Nd2NiSn3 (P6/mmm)

The starting structure is that of Ce2NiGe3 (P6/mmm), with Ce replaced by Nd, and Ge replaced by Sn.

VASP relaxed the atoms and the lattice in PBE, with PBE PAW potentials (Ni_pv, Sn_d, Nd_3), a 520 eV cutoff, Gaussian smearing of 0.1 eV and 4×4×6 k-points along the computed cell's own vectors. The spins are collinear and spin–orbit coupling is left out, so no moment has an orbital part. An atom's moment is the part within a sphere round it, so the atoms' moments needn't add up to the cell's.

Computing times, on virtual CPUs of a shared Intel Xeon server
Method | k-points | Work | Runs | Total CPU time
PBE (VASP) | 4×4×6 | 1 cell of 12 atoms, relaxed | 6 | 7.3 h
A total includes any relaxation, mostly from another method's geometry, and further runs for band edges, spin states, other properties or references, whose cells and meshes can differ.

A machine-learned potential finds that the relaxed structure, once disturbed, distorts and gains about 22 meV per atom or more. The 4f electrons of Nd are frozen in the core, as in Nd³⁺, so no computed moment includes theirs. By Hund's rules the free ion has 3.27 μB, from spin and orbit together, and a crystal's field can lower that. The PBE formation energy is against the pure elements, each relaxed by the same method, and has no fitted corrections. In a test on known compounds, such values lay typically 0.05 eV per atom from measured enthalpies, and over 0.18 in one case of ten. It doesn't show whether the crystal is stable against other compounds.

Net spin moment of the 12-atom cell, without the 4f electrons of Nd: PBE gives 0.00 μB
Formation energy: PBE gives −0.568 eV/atom
Volume: PBE gives 25.91 Å³ per atom

In PBE the state given has no atom with a moment of 0.1 μB or more, and no gap or one of under 0.1 eV. Its spins started with sizes of 1.5 μB on Ni. The crystal was first relaxed from a start with parallel spins, and two other patterns of signs were then tried at that geometry. Both ended with much the same moments as the first. An order that wasn't tried may lie lower. The relaxation kept the symmetry of the atoms and their starting spins. Any distortions of under 0.02 Å were then averaged out.

The crystal is hexagonal (P6/mmm). Its 12-atom cell in JSON:
{"lattice_angstrom": [[9.1428, 0.0, 0.0], [-4.5714, 7.9179, 0.0], [0.0, 0.0, 4.295]], "species": ["Ni", "Ni", "Sn", "Sn", "Sn", "Sn", "Sn", "Sn", "Nd", "Nd", "Nd", "Nd"], "fractional": [[0.6667, 0.3333, 0.0], [0.3333, 0.6667, 0.0], [0.8223, 0.1777, 0.0], [0.8223, 0.6446, 0.0], [0.3554, 0.1777, 0.0], [0.1777, 0.8223, 0.0], [0.6446, 0.8223, 0.0], [0.1777, 0.3554, 0.0], [0.0, 0.0, 0.5], [0.0, 0.5, 0.5], [0.5, 0.5, 0.5], [0.5, 0.0, 0.5]]}

Spin moments in μB, without the 4f electrons of Nd, in the same order of atoms:
PBE: 0.00 0.00 0.00 0.00 0.00 0.00 0.00 0.00 0.00 0.00 0.00 0.00